Relaxed structures: SnGe15

One point defect at a time was put into SnGe15: Sn-on-Ge antisite (site 14 of 15); Li interstitial. The perfect cell has 48 atoms. Its lattice was held, and the atoms relaxed.

SnGe15 (Cm), relaxed in r2SCAN:
{"group": "Cm", "cell": {"a": 7.027, "b": 4.057, "c": 26.586, "beta": 95.05}, "sites": [["Ge", "2a", 0.0023, 0.5, 0.5067], ["Ge", "2a", 0.0918, 0, 0.2755], ["Ge", "2a", 0.0944, 0.5, 0.7832], ["Ge", "2a", 0.1225, 0, 0.3677], ["Ge", "2a", 0.1253, 0.5, 0.876], ["Ge", "2a", 0.2174, 0.5, 0.1524], ["Ge", "2a", 0.2201, 0, 0.6602], ["Ge", "2a", 0.2484, 0.5, 0.2452], ["Ge", "2a", 0.251, 0, 0.753], ["Ge", "2a", 0.3431, 0, 0.0292], ["Ge", "2a", 0.3457, 0.5, 0.5371], ["Ge", "2a", 0.374, 0, 0.122], ["Ge", "2a", 0.3766, 0.5, 0.6299], ["Ge", "2a", 0.4687, 0.5, 0.9062], ["Ge", "2a", 0.4997, 0.5, 0.999], ["Sn", "2a", 0.4689, 0, 0.4069]]}

SnGe15 (started in Cm), relaxed in PBEsol (doubtful: it relaxed to a cell whose proportions differ from the given one's by over 8%):
{"group": "R3m", "cell": {"a": 4.059, "c": 79.314}, "sites": [["Ge", "3a", 0, 0, 0.0003], ["Ge", "3a", 0, 0, 0.0313], ["Ge", "3a", 0, 0, 0.1233], ["Ge", "3a", 0, 0, 0.1543], ["Ge", "3a", 0, 0, 0.2516], ["Ge", "3a", 0, 0, 0.2826], ["Ge", "3a", 0, 0, 0.3746], ["Ge", "3a", 0, 0, 0.4056], ["Ge", "3a", 0, 0, 0.4977], ["Ge", "3a", 0, 0, 0.6259], ["Ge", "3a", 0, 0, 0.657], ["Ge", "3a", 0, 0, 0.7489], ["Ge", "3a", 0, 0, 0.78], ["Ge", "3a", 0, 0, 0.8774], ["Ge", "3a", 0, 0, 0.9082], ["Sn", "3a", 0, 0, 0.5309]]}

A neutral Sn-on-Ge antisite (site 14 of 15) in SnGe15 (Cm), 48-atom cell, relaxed in r2SCAN:
48
Lattice="0 -7.0271 0 -6.0857 -3.5136 0 0 2.3424 -26.4827" pbc="T T T"
Ge -4.057 -4.665 -26.466
Ge -0.017 -4.694 -26.466
Ge -2.011 -1.181 -26.466
Ge -6.077 -5.861 -25.67
Ge -2.037 -5.861 -25.67
Ge -4.057 -2.332 -25.671
Ge -6.079 -5.86 -23.22
Ge -2.036 -5.86 -23.22
Ge -4.057 -2.334 -23.221
Ge -4.057 -7.027 -22.409
Ge -2.029 -3.513 -22.428
Ge 0 0 -22.428
Ge -4.057 -7.027 -19.963
Ge -2.029 -3.513 -19.976
Ge 0 0.001 -19.976
Ge -4.057 -4.683 -19.176
Ge -0.002 -4.684 -19.176
Ge -2.026 -1.171 -19.176
Ge -4.057 -4.687 -16.741
Ge -0.003 -4.687 -16.741
Ge -2.025 -1.173 -16.741
Sn -6.085 -5.859 -15.715
Sn -2.03 -5.859 -15.715
Sn -4.057 -2.343 -15.724
Ge -2.029 -5.854 -13.08
Ge -4.057 -2.34 -13.093
Ge 0 -2.34 -13.08
Ge -4.057 -7.03 -12.287
Ge -6.082 -3.509 -12.288
Ge -2.033 -3.509 -12.288
Ge -4.057 -7.036 -9.836
Ge -6.079 -3.51 -9.836
Ge -2.035 -3.51 -9.836
Ge -4.057 -4.699 -9.039
Ge -0.012 -4.679 -9.039
Ge -2.017 -1.165 -9.039
Ge -4.057 -4.7 -6.587
Ge -0.014 -4.677 -6.587
Ge -2.015 -1.163 -6.587
Ge -4.057 -2.342 -5.879
Ge -2.029 -5.856 -5.751
Ge 0 -2.343 -5.751
Ge -2.029 -5.856 -3.281
Sn -4.057 -2.343 -3.282
Ge 0 -2.343 -3.281
Ge -4.057 -6.91 -2.43
Ge -1.927 -3.573 -2.43
Ge -0.102 -0.059 -2.43

A neutral Sn-on-Ge antisite (site 14 of 15) in SnGe15 (Cm), 48-atom cell, relaxed in PBEsol (doubtful: it relaxed to a cell whose proportions differ from the given one's by over 8%):
48
Lattice="0 -7.0306 0 -6.0886 -3.5153 0 0 2.3435 -26.438" pbc="T T T"
Ge -4.059 -4.668 -26.417
Ge -0.016 -4.696 -26.417
Ge -2.013 -1.181 -26.417
Ge -6.08 -5.864 -25.63
Ge -2.039 -5.864 -25.63
Ge -4.059 -2.333 -25.631
Ge -6.081 -5.863 -23.176
Ge -2.037 -5.863 -23.176
Ge -4.059 -2.335 -23.177
Ge -4.059 -7.031 -22.38
Ge -2.03 -3.515 -22.402
Ge 0 0 -22.402
Ge -4.059 -7.031 -19.932
Ge -2.03 -3.515 -19.947
Ge 0.001 0 -19.947
Ge -4.059 -4.686 -19.154
Ge -0.003 -4.688 -19.154
Ge -2.027 -1.172 -19.154
Ge -4.059 -4.688 -16.716
Ge -0.004 -4.688 -16.716
Ge -2.026 -1.172 -16.716
Sn -6.087 -5.86 -15.678
Sn -2.031 -5.86 -15.678
Sn -4.059 -2.343 -15.688
Ge -4.059 -2.342 -13.06
Ge -2.03 -5.858 -13.046
Ge 0 -2.343 -13.046
Ge -4.059 -7.035 -12.261
Ge -6.084 -3.512 -12.263
Ge -2.034 -3.512 -12.263
Ge -4.059 -7.039 -9.808
Ge -6.081 -3.511 -9.809
Ge -2.037 -3.511 -9.809
Ge -4.059 -4.701 -9.03
Ge -0.012 -4.68 -9.03
Ge -2.017 -1.165 -9.03
Ge -4.059 -4.704 -6.576
Ge -0.015 -4.679 -6.576
Ge -2.015 -1.164 -6.576
Ge -4.059 -2.344 -5.874
Ge -2.03 -5.859 -5.747
Ge 0 -2.344 -5.747
Ge -2.03 -5.859 -3.277
Sn -4.059 -2.344 -3.275
Ge 0 -2.343 -3.277
Ge -4.059 -6.913 -2.428
Ge -1.928 -3.574 -2.428
Ge -0.102 -0.059 -2.428

A neutral Li interstitial in SnGe15 (Cm), 48-atom cell, relaxed in r2SCAN:
49
Lattice="0 -7.0271 0 -6.0857 -3.5136 0 0 2.3424 -26.4827" pbc="T T T"
Ge -6.085 -5.856 -25.721
Ge -2.029 -5.854 -25.72
Ge -4.058 -2.342 -25.721
Ge -6.084 -5.858 -23.263
Ge -2.029 -5.855 -23.262
Ge -4.059 -2.344 -23.263
Ge -4.054 -7.029 -22.474
Ge -2.029 -3.51 -22.473
Ge -0.003 -0.002 -22.474
Ge -4.057 -7.028 -20.014
Ge -2.029 -3.513 -20.013
Ge 0 -0.001 -20.014
Ge -4.057 -4.685 -19.241
Ge 0 -4.685 -19.241
Ge -2.029 -1.171 -19.224
Ge -4.057 -4.686 -16.798
Ge 0 -4.686 -16.798
Ge -2.029 -1.172 -16.759
Sn -6.049 -5.878 -15.744
Sn -2.029 -5.814 -15.743
Sn -4.094 -2.365 -15.744
Li -2.029 -1.173 -14.072
Ge -6.024 -5.892 -13.053
Ge -2.029 -5.785 -13.052
Ge -4.119 -2.378 -13.053
Ge -4.023 -7.05 -12.222
Ge -2.029 -3.478 -12.222
Ge -0.034 -0.023 -12.222
Ge -4.052 -7.028 -9.76
Ge -2.029 -3.506 -9.759
Ge -0.005 -0.001 -9.76
Ge -4.057 -4.682 -8.98
Ge 0 -4.682 -8.98
Ge -2.029 -1.169 -8.965
Ge -4.057 -4.685 -6.519
Ge 0 -4.685 -6.519
Ge -2.029 -1.171 -6.508
Ge -6.084 -5.857 -5.73
Ge -2.029 -5.854 -5.73
Ge -4.058 -2.343 -5.73
Ge -2.029 -5.854 -3.272
Ge -4.058 -2.342 -3.272
Ge 0.001 -2.342 -3.272
Ge -4.057 -7.026 -2.483
Ge -2.029 -3.511 -2.481
Ge 0 0.001 -2.483
Ge -4.057 -7.027 -0.026
Ge -2.029 -3.513 -0.023
Ge 0 0 -0.026

A neutral Li interstitial in SnGe15 (Cm), 48-atom cell, relaxed in PBEsol (doubtful: it relaxed to a cell whose proportions differ from the given one's by over 8%):
49
Lattice="0 -7.0306 0 -6.0886 -3.5153 0 0 2.3435 -26.438" pbc="T T T"
Ge -6.088 -5.859 -25.68
Ge -2.03 -5.856 -25.678
Ge -4.06 -2.343 -25.68
Ge -6.087 -5.861 -23.223
Ge -2.03 -5.857 -23.222
Ge -4.061 -2.345 -23.223
Ge -4.056 -7.033 -22.437
Ge -2.03 -3.511 -22.437
Ge -0.003 -0.002 -22.437
Ge -4.059 -7.031 -19.978
Ge -2.03 -3.515 -19.977
Ge 0 -0.001 -19.978
Ge -4.059 -4.687 -19.209
Ge 0 -4.687 -19.209
Ge -2.03 -1.171 -19.193
Ge -4.059 -4.688 -16.767
Ge 0 -4.688 -16.767
Ge -2.03 -1.172 -16.732
Sn -6.053 -5.88 -15.711
Sn -2.03 -5.818 -15.71
Sn -4.095 -2.365 -15.711
Li -2.03 -1.174 -14.052
Ge -6.02 -5.899 -13.03
Ge -2.03 -5.781 -13.029
Ge -4.128 -2.384 -13.03
Ge -4.017 -7.06 -12.204
Ge -2.03 -3.47 -12.203
Ge -0.043 -0.029 -12.204
Ge -4.053 -7.032 -9.743
Ge -2.03 -3.506 -9.742
Ge -0.006 -0.001 -9.743
Ge -4.059 -4.684 -8.969
Ge 0 -4.684 -8.969
Ge -2.03 -1.169 -8.949
Ge -4.059 -4.688 -6.508
Ge 0 -4.688 -6.508
Ge -2.03 -1.172 -6.493
Ge -6.087 -5.86 -5.723
Ge -2.03 -5.856 -5.723
Ge -4.061 -2.345 -5.723
Ge -6.088 -5.859 -3.266
Ge -2.03 -5.856 -3.266
Ge -4.06 -2.343 -3.266
Ge -4.058 -7.029 -2.481
Ge -2.03 -3.513 -2.478
Ge -0.001 0.001 -2.481
Ge -4.059 -7.031 -0.025
Ge -2.03 -3.515 -0.021
Ge 0 0 -0.025
